Relaxed structures: CoAu2In2

In CoAu2In2, one Au atom in 12 (11-fold site) was replaced by Li, Cu or Ga. All runs used one cell of 30 atoms, in which the atoms and the lattice relaxed.

CoAu2In2 (P3m1), spin-polarized, relaxed in r2SCAN:
{"group": "P3m1", "cell": {"a": 4.457, "c": 5.598}, "sites": [["Au", "1a", 0, 0, 0.0677], ["Au", "1c", "2/3", "1/3", 0.8316], ["Co", "1b", "1/3", "2/3", 0.1347], ["In", "1b", "1/3", "2/3", 0.6342], ["In", "1c", "2/3", "1/3", 0.3318]]}

Li substituting for Au (11-fold site) in CoAu2In2 (P3m1), 1 in 12, spin-polarized, relaxed in r2SCAN (doubtful: the cells may be in different spin or electronic states, so their differences needn't come from the stated change):
{"group": "P31m", "cell": {"a": 7.769, "c": 11.155}, "sites": [["Au", "1a", 0, 0, 0.0814], ["Au", "2b", "1/3", "2/3", 0.0879], ["Au", "2b", "1/3", "2/3", 0.5881], ["Au", "3c", 0, 0.6619, 0.9702], ["Au", "3c", 0, 0.6748, 0.4744], ["Co", "3c", 0, 0.33, 0.9267], ["Co", "3c", 0, 0.334, 0.4307], ["In", "1a", 0, 0, 0.3345], ["In", "1a", 0, 0, 0.8279], ["In", "2b", "1/3", "2/3", 0.3374], ["In", "2b", "1/3", "2/3", 0.8357], ["In", "3c", 0, 0.3287, 0.6794], ["In", "3c", 0, 0.332, 0.1807], ["Li", "1a", 0, 0, 0.5715]]}

Li substituting for Au (11-fold site) in CoAu2In2 (P3m1), 1 in 12, spin-polarized, relaxed in PBEsol:
{"group": "P31m", "cell": {"a": 7.649, "c": 10.927}, "sites": [["Au", "1a", 0, 0, 0.9179], ["Au", "2b", "1/3", "2/3", 0.4153], ["Au", "2b", "1/3", "2/3", 0.9151], ["Au", "3c", 0, 0.3266, 0.5272], ["Au", "3c", 0, 0.3349, 0.0325], ["Co", "3c", 0, 0.6662, 0.5671], ["Co", "3c", 0, 0.6687, 0.0698], ["In", "1a", 0, 0, 0.1711], ["In", "1a", 0, 0, 0.6626], ["In", "2b", "1/3", "2/3", 0.1655], ["In", "2b", "1/3", "2/3", 0.6639], ["In", "3c", 0, 0.6682, 0.8167], ["In", "3c", 0, 0.6725, 0.3198], ["Li", "1a", 0, 0, 0.4295]]}

Li substituting for Au (11-fold site) in CoAu2In2 (P3m1), 1 in 12, spin-polarized, relaxed in HSE06:
{"group": "P31m", "cell": {"a": 7.825, "c": 11.221}, "sites": [["Au", "1a", 0, 0, 0.9179], ["Au", "2b", "1/3", "2/3", 0.4142], ["Au", "2b", "1/3", "2/3", 0.9148], ["Au", "3c", 0, 0.3243, 0.5212], ["Au", "3c", 0, 0.3354, 0.0255], ["Co", "3c", 0, 0.6655, 0.571], ["Co", "3c", 0, 0.6667, 0.0723], ["In", "1a", 0, 0, 0.1721], ["In", "1a", 0, 0, 0.6655], ["In", "2b", "1/3", "2/3", 0.1666], ["In", "2b", "1/3", "2/3", 0.6646], ["In", "3c", 0, 0.6678, 0.8201], ["In", "3c", 0, 0.671, 0.3222], ["Li", "1a", 0, 0, 0.4273]]}

Cu substituting for Au (11-fold site) in CoAu2In2 (P3m1), 1 in 12, spin-polarized, relaxed in r2SCAN:
{"group": "P31m", "cell": {"a": 7.691, "c": 11.157}, "sites": [["Au", "1a", 0, 0, 0.9181], ["Au", "2b", "1/3", "2/3", 0.4141], ["Au", "2b", "1/3", "2/3", 0.9154], ["Au", "3c", 0, 0.326, 0.5255], ["Au", "3c", 0, 0.3364, 0.034], ["Co", "3c", 0, 0.6651, 0.5664], ["Co", "3c", 0, 0.6703, 0.0691], ["Cu", "1a", 0, 0, 0.4271], ["In", "1a", 0, 0, 0.1726], ["In", "1a", 0, 0, 0.6644], ["In", "2b", "1/3", "2/3", 0.1672], ["In", "2b", "1/3", "2/3", 0.6641], ["In", "3c", 0, 0.6671, 0.8161], ["In", "3c", 0, 0.6786, 0.321]]}

Cu substituting for Au (11-fold site) in CoAu2In2 (P3m1), 1 in 12, spin-polarized, relaxed in PBEsol:
{"group": "P31m", "cell": {"a": 7.633, "c": 10.92}, "sites": [["Au", "1a", 0, 0, 0.0823], ["Au", "2b", "1/3", "2/3", 0.0842], ["Au", "2b", "1/3", "2/3", 0.5853], ["Au", "3c", 0, 0.3261, 0.477], ["Au", "3c", 0, 0.3346, 0.9672], ["Co", "3c", 0, 0.6646, 0.4309], ["Co", "3c", 0, 0.6688, 0.9289], ["Cu", "1a", 0, 0, 0.576], ["In", "1a", 0, 0, 0.3382], ["In", "1a", 0, 0, 0.8282], ["In", "2b", "1/3", "2/3", 0.3363], ["In", "2b", "1/3", "2/3", 0.8335], ["In", "3c", 0, 0.6676, 0.1832], ["In", "3c", 0, 0.6778, 0.6784]]}

Cu substituting for Au (11-fold site) in CoAu2In2 (P3m1), 1 in 12, spin-polarized, relaxed in HSE06:
{"group": "P31m", "cell": {"a": 7.817, "c": 11.196}, "sites": [["Au", "1a", 0, 0, 0.9167], ["Au", "2b", "1/3", "2/3", 0.4142], ["Au", "2b", "1/3", "2/3", 0.9158], ["Au", "3c", 0, 0.3235, 0.5195], ["Au", "3c", 0, 0.3344, 0.0259], ["Co", "3c", 0, 0.6627, 0.5713], ["Co", "3c", 0, 0.666, 0.0728], ["Cu", "1a", 0, 0, 0.422], ["In", "1a", 0, 0, 0.1715], ["In", "1a", 0, 0, 0.6629], ["In", "2b", "1/3", "2/3", 0.1681], ["In", "2b", "1/3", "2/3", 0.6649], ["In", "3c", 0, 0.668, 0.8199], ["In", "3c", 0, 0.6767, 0.3242]]}

Ga substituting for Au (11-fold site) in CoAu2In2 (P3m1), 1 in 12, spin-polarized, relaxed in r2SCAN:
{"group": "P31m", "cell": {"a": 7.748, "c": 11.234}, "sites": [["Au", "1a", 0, 0, 0.0727], ["Au", "2b", "1/3", "2/3", 0.0911], ["Au", "2b", "1/3", "2/3", 0.5924], ["Au", "3c", 0, 0.6517, 0.4722], ["Au", "3c", 0, 0.6562, 0.9724], ["Co", "3c", 0, 0.3096, 0.4342], ["Co", "3c", 0, 0.3224, 0.9258], ["Ga", "1a", 0, 0, 0.556], ["In", "1a", 0, 0, 0.3164], ["In", "1a", 0, 0, 0.8245], ["In", "2b", "1/3", "2/3", 0.3405], ["In", "2b", "1/3", "2/3", 0.839], ["In", "3c", 0, 0.3297, 0.681], ["In", "3c", 0, 0.3337, 0.1826]]}

Ga substituting for Au (11-fold site) in CoAu2In2 (P3m1), 1 in 12, spin-polarized, relaxed in PBEsol:
{"group": "P31m", "cell": {"a": 7.653, "c": 10.992}, "sites": [["Au", "1a", 0, 0, 0.0774], ["Au", "2b", "1/3", "2/3", 0.0869], ["Au", "2b", "1/3", "2/3", 0.5864], ["Au", "3c", 0, 0.6632, 0.9684], ["Au", "3c", 0, 0.6635, 0.4704], ["Co", "3c", 0, 0.3244, 0.4347], ["Co", "3c", 0, 0.3291, 0.9293], ["Ga", "1a", 0, 0, 0.5658], ["In", "1a", 0, 0, 0.3248], ["In", "1a", 0, 0, 0.8282], ["In", "2b", "1/3", "2/3", 0.3374], ["In", "2b", "1/3", "2/3", 0.8372], ["In", "3c", 0, 0.3334, 0.1825], ["In", "3c", 0, 0.3359, 0.684]]}

Ga substituting for Au (11-fold site) in CoAu2In2 (P3m1), 1 in 12, spin-polarized, relaxed in HSE06:
{"group": "P31m", "cell": {"a": 7.832, "c": 11.251}, "sites": [["Au", "1a", 0, 0, 0.9219], ["Au", "2b", "1/3", "2/3", 0.4136], ["Au", "2b", "1/3", "2/3", 0.913], ["Au", "3c", 0, 0.3262, 0.5203], ["Au", "3c", 0, 0.3389, 0.0249], ["Co", "3c", 0, 0.6647, 0.5712], ["Co", "3c", 0, 0.6704, 0.0735], ["Ga", "1a", 0, 0, 0.4293], ["In", "1a", 0, 0, 0.1716], ["In", "1a", 0, 0, 0.6754], ["In", "2b", "1/3", "2/3", 0.164], ["In", "2b", "1/3", "2/3", 0.6636], ["In", "3c", 0, 0.6624, 0.3201], ["In", "3c", 0, 0.6668, 0.8212]]}
